Hexagonal YCo2Mg3 from first principles

YCo2Mg3 was modelled from YNi2Zn3 (P6/mmm) by replacing Zn by Mg, then replacing Ni by Co.

How was it computed?
We optimised the atoms and lattice with plane-wave r2SCAN in our DFT code, keeping the symmetry. For comparison we relaxed it with the hybrid HSE06 (our DFT code) and PBEsol (our DFT code).

Computing times, on virtual CPUs of a shared AMD EPYC server
Method | k-points | One run
r2SCAN (our DFT code) | 8×8×9 | 73 s on 1 CPU
r2SCAN (VASP) | 8×8×9 | not given
PBEsol (our DFT code) | 8×8×9 | 37 s on 1 CPU
r2SCAN+SOC (VASP) | 8×8×9 | not given
r2SCAN+rVV10 (VASP) | 8×8×9 | not given
HSE03 (our DFT code) | 7×7×7 | 59 s on 8 CPUs
HSE06 (our DFT code) | 7×7×7 | 61 s on 8 CPUs
PBEsol+DMFT (w2dynamics) | 12×10×10 | not given
One run is the wall time to compute the 6-atom cell from scratch, at fixed geometry with those k-points, plus any analysis of its bands, orbitals and charges, which differs between methods. DMFT's k-points and times are for primitive cells, which can have fewer atoms, and one run covers its bands and all the iterations of its loop.

A machine-learned potential finds that this structure, once disturbed, distorts and gains at least 86 meV per atom. r2SCAN tends to overstate a metal's moments. HSE06 tends to make a metal's bands too wide and its moments too large, so a GGA is often nearer to measurement. The spins were started parallel, and another order may lie lower.

Where are the atoms?
The crystal is hexagonal (P6/mmm). Its primitive cell in fractional coordinates:
a, b, c = 5.696, 5.696, 4.131 Å; α, β, γ = 90°, 90°, 120°
Co 0.3333 0.6667 0
Co 0.6667 0.3333 0
Mg 0.5 0 0.5
Mg 0.5 0.5 0.5
Mg 0 0.5 0.5
Y 0 0 0

What does the calculation predict?
Formation energy (eV/atom): r2SCAN gives 0.186, HSE06 gives 0.181, PBEsol gives 0.164
Spin moment per atom (μB): r2SCAN gives 0.53, HSE06 gives 0.57, PBEsol gives 0.23
Volume per atom (Å³): r2SCAN gives 19.35, HSE06 gives 19.64, PBEsol gives 17.99
Bulk modulus (GPa): PBEsol gives 72

It has no band gap in r2SCAN. It has none in HSE03 or HSE06 either. Local-orbital PBEsol in the program CP2K has no result, as it didn't converge within the allowed steps. r2SCAN-L in the program VASP has no result, as it failed a test of convergence. Dynamical mean-field theory (PBEsol+DMFT in w2dynamics; U = 7.3 eV and J = 0.88 eV on Co d) describes the paramagnet at 600 K. Such results depend on U and J. The paramagnet is a Fermi liquid. It has a mass enhancement of 2.4 and no large unscreened d moment.

What is known of its stability?
At 0 K, PBEsol finds no imaginary vibration at the zone centre, though the hybrid HSE03 in our DFT code finds it unstable against strain. In r2SCAN it is unstable against its elements.